Computed properties of BaCaAu2AsP (C2/m)

This crystal was derived from BaCaAu2As2 (P-3m1) by replacing 50% of the As by P in an ordered pattern.

Structure relaxed by r2SCAN in a DFT program. Relaxed separately: PBEsol and the machine-learned potential PET-OMAD-S.

Computing times, on virtual CPUs of a shared AMD EPYC server
Method | k-points | One run
r2SCAN | 8×8×8 | 3.9 min on 2 CPUs
PBEsol | 8×8×8 | 2.8 min on 2 CPUs
r2SCAN+SOC | 8×8×8 | 2 min on 12 CPUs
HSE06 | 8×8×8 | 2.2 min on 16 CPUs
PET-OMAD-S | n/a | under 1 s on 1 CPU
One run is the wall time to compute the 12-atom cell from scratch, at fixed geometry with those k-points, plus any analysis of its bands, orbitals and charges, which differs between methods.

The formation energy's elemental references include orthorhombic P.

The crystal is monoclinic (C2/m). Its primitive cell in POSCAR format:
BaCaAu2AsP
1.0
-2.2065 3.8217 0
-6.6351 -3.8308 -0.003
2.2171 3.8279 8.5063
Ca P As Ba Au
2 2 2 2 4
Direct
0.75 0.25 0.5
0.25 0.75 0.5
0.1334 0.1973 0.7332
0.3666 0.3027 0.2668
0.634 0.7007 0.732
0.866 0.7993 0.268
0.001 0.0013 0.9981
0.499 0.4987 0.0019
0.3603 0.9868 0.2795
0.8594 0.4616 0.2813
0.6406 0.0384 0.7187
0.1397 0.5132 0.7205

At 0 K, r2SCAN finds no imaginary vibration at the zone centre.

Property | r2SCAN | PBEsol | PET-OMAD-S
Formation energy (eV/atom) | −1.039 | −0.930 | −0.908
Volume per atom (Å³) | 23.96 | 23.17 | 23.27
Bulk modulus (GPa) | n/a | 68 | 66
Shear modulus (GPa) | n/a | 37 | 37
Debye temperature from elasticity (K) | n/a | 248 | 248

It has no band gap in r2SCAN. It has none in HSE06 either. The hybrid r2SCAN0 in a DFT program has no result, as it ends with partly filled bands, in which exact exchange at long range can trap a run.